Relaxed structures: MnGa2S3Te

One point defect at a time was put into MnGa2S3Te: S vacancy (site 2 of 3); Ga vacancy (site 1 of 2); Ga-on-Te antisite. The perfect cell has 35 atoms. Its lattice was held, and the atoms relaxed.

A neutral S vacancy (site 2 of 3) in MnGa2S3Te (P1), 35-atom cell, spin-polarized, relaxed in r2SCAN:
34
Lattice="2.4401 8.4233 -5.3145 8.3441 -3.0892 -5.3355 -8.5114 2.6622 -5.3224" pbc="T T T"
Ga 2.24 5.166 -13.391
Te 3.777 7.005 -12.384
Te -1.809 6.978 -12.307
S 0.957 3.948 -11.951
Ga -3.335 8.31 -10.695
Mn -0.381 5.415 -10.596
Mn 5.18 5.363 -10.631
Ga 1.937 2.548 -10.309
S -1.885 9.632 -9.451
S 3.721 3.856 -9.384
S 0.944 7.099 -9.427
S 9.235 3.748 -9.323
S -1.8 3.908 -9.329
S -4.631 6.997 -9.316
Ga -0.038 2.599 -8.471
Ga 5.168 2.574 -8.17
Ga -0.497 8.353 -8.14
S -1.401 1.332 -6.96
Te 1.202 4.366 -6.952
Te 6.931 -1.432 -6.882
S 3.974 1.258 -6.718
Te -4.721 4.35 -6.67
S 3.818 6.947 -6.73
S -1.749 7.046 -6.713
Ga -0.218 -0.006 -5.524
Mn -2.895 2.649 -5.517
Mn 2.206 8.095 -5.464
Ga 5.335 -0.02 -5.353
Ga -0.472 5.602 -5.423
Mn 2.625 2.708 -5.299
S 3.973 -1.338 -4.05
S 1.118 1.237 -4.103
S -1.779 4.301 -4.085
Ga 2.538 -0.034 -2.806

A neutral S vacancy (site 2 of 3) in MnGa2S3Te (P1), 35-atom cell, spin-polarized, relaxed in PBEsol:
34
Lattice="2.3942 8.252 -5.2976 8.1674 -3.0205 -5.3184 -8.3334 2.6013 -5.3079" pbc="T T T"
Ga 2.186 5.053 -13.357
Te 3.754 6.888 -12.39
Te -1.707 6.855 -12.285
S 0.869 3.848 -11.929
Ga -3.264 8.136 -10.66
Mn 5.059 5.243 -10.63
Mn -0.385 5.288 -10.555
Ga 1.876 2.444 -10.311
S 3.627 3.809 -9.383
S 0.951 6.879 -9.394
S -1.834 9.476 -9.404
S 9.045 3.742 -9.302
S -1.802 3.873 -9.286
S -4.523 6.783 -9.283
Ga -0.071 2.516 -8.446
Ga 5.073 2.527 -8.156
Ga -0.459 8.164 -8.1
Te 1.248 4.27 -6.973
S -1.458 1.286 -6.945
Te 6.855 -1.393 -6.848
S 3.832 1.223 -6.723
Te -4.553 4.275 -6.677
S -1.769 6.874 -6.717
S 3.668 6.854 -6.643
Ga -0.225 -0.018 -5.517
Mn -2.826 2.587 -5.474
Ga -0.435 5.489 -5.433
Ga 5.207 -0.025 -5.349
Mn 2.569 2.641 -5.291
Mn 2.288 8.095 -5.251
S 1.068 1.263 -4.088
S -1.701 4.16 -4.067
S 3.867 -1.378 -4.049
Ga 2.47 -0.039 -2.795

A neutral Ga vacancy (site 1 of 2) in MnGa2S3Te (P1), 35-atom cell, spin-polarized, relaxed in r2SCAN:
34
Lattice="2.4401 8.4233 -5.3145 8.3441 -3.0892 -5.3355 -8.5114 2.6622 -5.3224" pbc="T T T"
Ga 2.217 5.275 -13.514
Te -1.779 7.027 -12.297
Te 3.72 7.049 -12.315
S 1.02 3.933 -12.12
Ga 2.347 2.535 -10.804
Mn -0.414 5.267 -10.686
Mn 5.179 5.356 -10.672
Ga -3.357 8.345 -10.73
S 9.357 3.837 -9.572
S 0.938 1.334 -9.55
S -1.743 3.813 -9.494
S 3.632 3.937 -9.421
S -4.684 7.036 -9.395
S 0.847 7.01 -9.43
S -2.008 9.611 -9.36
S 6.549 1.379 -9.235
Ga 5.073 2.722 -8.121
Ga -0.565 8.289 -8.138
Te 6.848 -1.469 -7.032
Te -4.291 4.261 -6.963
S 3.896 1.303 -6.766
Te 0.504 3.575 -6.807
S 3.811 6.948 -6.769
S -1.798 6.96 -6.73
S -1.156 1.774 -6.453
Ga 5.345 0.016 -5.475
Mn -8.428 2.735 -5.408
Ga -0.49 5.619 -5.375
Ga -0.156 -0.031 -5.282
Mn 2.611 2.635 -5.22
Mn -2.956 2.743 -5.115
S 4.076 -1.419 -4.158
S 1.251 1.144 -3.909
Ga 2.723 -0.192 -2.785

A neutral Ga vacancy (site 1 of 2) in MnGa2S3Te (P1), 35-atom cell, spin-polarized, relaxed in PBEsol:
34
Lattice="2.3942 8.252 -5.2976 8.1674 -3.0205 -5.3184 -8.3334 2.6013 -5.3079" pbc="T T T"
Ga 2.169 5.155 -13.457
Te -1.663 6.903 -12.274
Te 3.717 6.899 -12.278
S 0.93 3.849 -12.049
Ga 2.294 2.464 -10.747
Ga -3.283 8.17 -10.696
Mn -0.409 5.184 -10.637
Mn 5.076 5.24 -10.614
S 0.929 1.217 -9.486
S 9.145 3.801 -9.532
S -1.749 3.867 -9.423
S 3.543 3.901 -9.369
S -4.582 6.823 -9.368
S 0.832 6.827 -9.387
S -1.974 9.484 -9.324
S 6.437 1.276 -9.213
Ga 4.989 2.659 -8.1
Ga -0.545 8.146 -8.095
Te 6.794 -1.418 -6.969
Te -4.146 4.21 -6.963
Te 0.521 3.473 -6.885
S 3.775 1.255 -6.76
S 3.672 6.8 -6.754
S -1.811 6.821 -6.707
S -1.182 1.716 -6.502
Ga 5.246 0.04 -5.424
Mn -8.247 2.64 -5.363
Ga -0.462 5.474 -5.395
Ga -0.158 -0.037 -5.287
Mn 2.543 2.584 -5.252
Mn -2.89 2.675 -5.15
S 3.999 -1.43 -4.126
S 1.204 1.193 -3.91
Ga 2.655 -0.168 -2.769

A neutral Ga-on-Te antisite in MnGa2S3Te (P1), 35-atom cell, spin-polarized, relaxed in r2SCAN:
35
Lattice="2.4401 8.4233 -5.3145 8.3441 -3.0892 -5.3355 -8.5114 2.6622 -5.3224" pbc="T T T"
Ga 2.435 5.204 -13.532
Te -1.778 6.989 -12.346
S 1.077 3.956 -12.04
Ga 3.551 6.579 -11.856
Ga -3.355 8.353 -10.788
Ga 2.337 2.558 -10.729
Mn 10.761 5.329 -10.638
Mn -0.31 5.378 -10.642
Mn 5.363 5.269 -10.482
S -4.601 6.928 -9.499
S 9.378 3.8 -9.401
S -1.831 3.901 -9.435
S 3.724 3.886 -9.415
S 0.838 7.12 -9.402
S 1.029 1.233 -9.34
S -2.114 9.653 -9.317
Ga -0.435 2.581 -8.156
Ga 5.18 2.59 -8.168
Ga -0.61 8.352 -8.136
Te 6.855 -1.455 -6.97
Te 1.12 4.318 -7.018
Te -4.408 4.29 -6.918
S 3.922 1.231 -6.814
S 3.774 7.021 -6.762
S -1.615 1.277 -6.703
S -1.796 6.999 -6.706
Ga 5.316 -0.02 -5.475
Ga -0.141 -0.037 -5.44
Mn 2.579 2.671 -5.388
Ga -0.397 5.671 -5.413
Mn -2.981 2.646 -5.242
S 3.916 -1.284 -4.154
S -1.723 4.369 -4.055
S 1.104 1.338 -4.028
Ga 2.517 -0.003 -2.825

A neutral Ga-on-Te antisite in MnGa2S3Te (P1), 35-atom cell, spin-polarized, relaxed in PBEsol:
35
Lattice="2.3942 8.252 -5.2976 8.1674 -3.0205 -5.3184 -8.3334 2.6013 -5.3079" pbc="T T T"
Mn 2.209 7.825 -15.9
Ga 2.404 5.09 -13.479
Te -1.675 6.86 -12.333
S 0.988 3.858 -12.025
Ga 3.582 6.388 -11.772
Ga -3.28 8.178 -10.764
Ga 2.282 2.503 -10.706
Mn -0.302 5.263 -10.617
Mn 5.301 5.127 -10.411
S -4.48 6.716 -9.469
S -1.813 3.887 -9.397
S 3.619 3.88 -9.387
S 0.83 6.927 -9.373
S 1.016 1.164 -9.303
S 9.177 3.775 -9.349
S -2.091 9.512 -9.282
Ga -0.43 2.537 -8.131
Ga 5.06 2.547 -8.145
Ga -0.598 8.191 -8.111
Te 6.778 -1.406 -6.959
Te 1.16 4.255 -7.01
Te -4.247 4.216 -6.91
S 3.769 1.194 -6.814
S -1.632 1.231 -6.69
S -1.822 6.846 -6.694
S 3.634 6.871 -6.748
Ga 5.206 -0.003 -5.472
Ga -0.119 -0.046 -5.433
Mn 2.523 2.613 -5.376
Ga -0.388 5.553 -5.393
Mn -2.921 2.575 -5.229
S 3.824 -1.282 -4.146
S 1.054 1.379 -4.011
S -1.684 4.221 -4.037
Ga 2.449 0.018 -2.807
